Relaxed structures: TiIrSi2

One point defect at a time was put into TiIrSi2: Ir-on-Si antisite (6-fold site); Ti vacancy; Ti-on-Ir antisite. The perfect cell has 32 atoms. Its lattice was held, and the atoms relaxed.

A neutral Ir-on-Si antisite (6-fold site) in TiIrSi2 (P21/m), 32-atom cell, relaxed in r2SCAN (VASP):
32
Lattice="0 7.9628 0 4.1291 -3.9814 -5.7384 -5.2062 0 -6.5412" pbc="T T T"
Ir -0.195 -1.07 -10.771
Ir -0.195 3.061 -10.771
Si -0.084 0.995 -9.51
Si 0.045 -2.986 -9.025
Si -1.608 -1.024 -8.892
Si -1.608 3.015 -8.892
Ti 0.867 -0.699 -7.84
Ti 0.867 2.69 -7.84
Ir -1.762 0.995 -7.532
Ir -2.136 4.977 -7.547
Ir 0.38 4.977 -6.651
Si -4.021 0.995 -6.498
Si -4.151 4.977 -6.366
Si -1.29 -1.038 -6.296
Si -1.29 3.029 -6.296
Si 1.049 0.995 -5.993
Si 2.951 -1.043 -5.706
Si 2.951 3.033 -5.706
Ir 0.62 -0.961 -4.733
Ir 0.62 2.952 -4.733
Ti -1.817 4.977 -4.66
Ti -1.956 0.995 -4.598
Ti 2.802 4.977 -3.997
Ti 2.753 0.995 -3.882
Si 0.363 0.995 -3.337
Si 0.448 4.977 -3.342
Si -1.015 3.019 -2.943
Si -1.015 6.935 -2.943
Ti 1.235 -0.949 -1.731
Ti 1.235 2.94 -1.731
Ir -0.993 0.995 -1.367
Ir -0.871 4.977 -1.262

A neutral Ir-on-Si antisite (6-fold site) in TiIrSi2 (P21/m), 32-atom cell, relaxed in PBEsol (VASP):
32
Lattice="0 7.9824 0 4.1162 -3.9912 -5.7058 -5.1374 0 -6.4663" pbc="T T T"
Ir -0.079 -1.051 -10.739
Ir -0.079 3.046 -10.739
Si -0.017 0.998 -9.428
Si 0.093 -2.993 -8.957
Si -1.538 -1.023 -8.865
Si -1.538 3.018 -8.865
Ti -3.868 -0.915 -8.152
Ti -3.868 2.911 -8.152
Ti 0.879 -0.769 -7.78
Ti 0.879 2.764 -7.78
Ir -2.088 4.989 -7.512
Ir -1.564 0.998 -7.423
Ir 0.399 4.989 -6.554
Si -3.922 0.998 -6.43
Si -4.134 4.989 -6.364
Si -1.363 -1.071 -6.18
Si -1.363 3.067 -6.18
Si 0.739 0.998 -6.016
Si 2.922 -1.029 -5.688
Si 2.922 3.024 -5.688
Ir 0.632 -0.958 -4.672
Ir 0.632 2.954 -4.672
Ti -1.881 0.998 -4.509
Ti -1.754 4.989 -4.502
Ti 2.815 4.989 -4.032
Ti 2.778 0.998 -3.896
Si 0.428 0.998 -3.287
Si 0.524 4.989 -3.255
Si -0.984 3.007 -2.883
Si -0.984 6.971 -2.883
Ir -0.995 0.998 -1.363
Ir -0.963 4.989 -1.306

A neutral Ti vacancy in TiIrSi2 (P21/m), 32-atom cell, relaxed in r2SCAN (VASP):
31
Lattice="0 7.9628 0 4.1291 -3.9814 -5.7384 -5.2062 0 -6.5412" pbc="T T T"
Ir -0.252 2.986 -10.955
Ir -0.078 -0.995 -10.933
Si -0.03 -2.993 -9.442
Si -0.03 1.002 -9.442
Si -1.584 2.986 -8.962
Si -1.449 -0.995 -8.914
Ti -3.849 -0.995 -8.277
Ti -3.964 2.986 -8.26
Ti 0.781 2.986 -7.898
Ir -1.53 1.007 -7.494
Ir -1.53 4.965 -7.494
Ir 3.041 -2.979 -7.08
Ir 3.041 0.989 -7.08
Si -3.944 0.979 -6.544
Si -3.944 4.993 -6.544
Si -1.297 -0.995 -6.219
Si 0.689 0.937 -6.226
Si 0.689 5.035 -6.226
Si -1.774 2.986 -6.091
Si 2.959 -0.995 -5.707
Si 2.816 2.986 -5.698
Ir 0.438 2.986 -4.796
Ir 0.612 -0.995 -4.725
Ti -1.841 0.863 -4.487
Ti -1.841 5.109 -4.487
Ti 2.791 0.95 -3.941
Ti 2.791 5.022 -3.941
Si 0.416 1.044 -3.28
Si 0.416 4.928 -3.28
Si -1.331 2.986 -2.843
Si -0.961 6.967 -2.81

A neutral Ti vacancy in TiIrSi2 (P21/m), 32-atom cell, relaxed in PBEsol (VASP):
31
Lattice="0 7.9824 0 4.1162 -3.9912 -5.7058 -5.1374 0 -6.4663" pbc="T T T"
Ir -0.031 -0.998 -10.841
Ir -0.054 2.993 -10.835
Si 0.053 -2.966 -9.302
Si 0.053 0.97 -9.302
Si -1.52 2.993 -8.913
Si -1.42 -0.998 -8.844
Ti -3.79 -0.998 -8.189
Ti -3.883 2.993 -8.183
Ti 0.804 2.993 -7.797
Ir -1.524 1.012 -7.443
Ir -1.524 4.975 -7.443
Si -3.944 0.99 -6.485
Si -3.944 4.997 -6.485
Si 0.682 0.924 -6.188
Si 0.682 5.062 -6.188
Si -1.514 -0.998 -6.114
Si -1.709 2.993 -6.05
Si 2.926 -0.998 -5.679
Si 2.869 2.993 -5.655
Ir 0.485 2.993 -4.752
Ir 0.584 -0.998 -4.702
Ti -1.79 0.927 -4.434
Ti -1.79 5.059 -4.434
Ti 2.815 0.968 -3.946
Ti 2.815 5.019 -3.946
Si 0.462 1.043 -3.261
Si 0.462 4.944 -3.261
Si -1.339 2.993 -2.805
Si -0.963 6.985 -2.802
Ir -1.047 0.998 -1.33
Ir -1.047 4.989 -1.33

A neutral Ti-on-Ir antisite in TiIrSi2 (P21/m), 32-atom cell, relaxed in r2SCAN (VASP):
32
Lattice="0 7.9628 0 4.1291 -3.9814 -5.7384 -5.2062 0 -6.5412" pbc="T T T"
Ir -0.044 -0.963 -10.923
Ir -0.044 2.954 -10.923
Si -0.094 -2.986 -9.469
Si -0.034 0.995 -9.457
Si -1.555 -0.975 -8.986
Si -1.555 2.965 -8.986
Ti -3.92 -0.87 -8.253
Ti -3.92 2.861 -8.253
Ti 0.787 -1.058 -7.899
Ti 0.787 3.048 -7.899
Ir -1.454 0.995 -7.472
Ir -1.675 4.977 -7.517
Ti 2.935 -2.986 -7.091
Si -4.03 4.977 -6.606
Si -3.743 0.995 -6.478
Si 0.733 0.995 -6.199
Si 0.371 4.977 -6.175
Si -1.729 -1.012 -6.119
Si -1.729 3.003 -6.119
Si 2.96 -0.955 -5.654
Si 2.96 2.946 -5.654
Ir 0.518 -0.992 -4.825
Ir 0.518 2.982 -4.825
Ti -1.853 0.995 -4.473
Ti -1.828 4.977 -4.365
Ti 2.8 0.995 -3.972
Ti 2.802 4.977 -3.959
Si 0.414 0.995 -3.294
Si 0.492 4.977 -3.273
Si -0.99 2.955 -2.873
Si -0.99 6.998 -2.873
Ir -0.992 4.977 -1.348

A neutral Ti-on-Ir antisite in TiIrSi2 (P21/m), 32-atom cell, relaxed in PBEsol (VASP):
32
Lattice="0 7.9824 0 4.1162 -3.9912 -5.7058 -5.1374 0 -6.4663" pbc="T T T"
Ir 0.019 -0.96 -10.815
Ir 0.019 2.955 -10.815
Si -0.031 -2.993 -9.373
Si 0.015 0.998 -9.348
Si -1.525 -0.979 -8.921
Si -1.525 2.975 -8.921
Ti -3.857 -0.881 -8.154
Ti -3.857 2.876 -8.154
Ti 0.801 -1.052 -7.818
Ti 0.801 3.047 -7.818
Ir -1.631 4.989 -7.461
Ir -1.452 0.998 -7.412
Ti 2.943 -2.993 -7.049
Si -3.972 4.989 -6.528
Si -3.774 0.998 -6.406
Si -1.681 -1.016 -6.066
Si 0.731 0.998 -6.142
Si -1.681 3.011 -6.066
Si 0.422 4.989 -6.113
Si 2.965 -0.961 -5.637
Si 2.965 2.956 -5.637
Ir 0.541 -0.991 -4.775
Ir 0.541 2.987 -4.775
Ti -1.813 0.998 -4.448
Ti -1.788 4.989 -4.337
Ti 2.797 0.998 -3.967
Ti 2.809 4.989 -3.974
Si 0.44 0.998 -3.248
Si 0.52 4.989 -3.235
Si -0.987 2.956 -2.849
Si -0.987 7.022 -2.849
Ir -0.991 4.989 -1.347
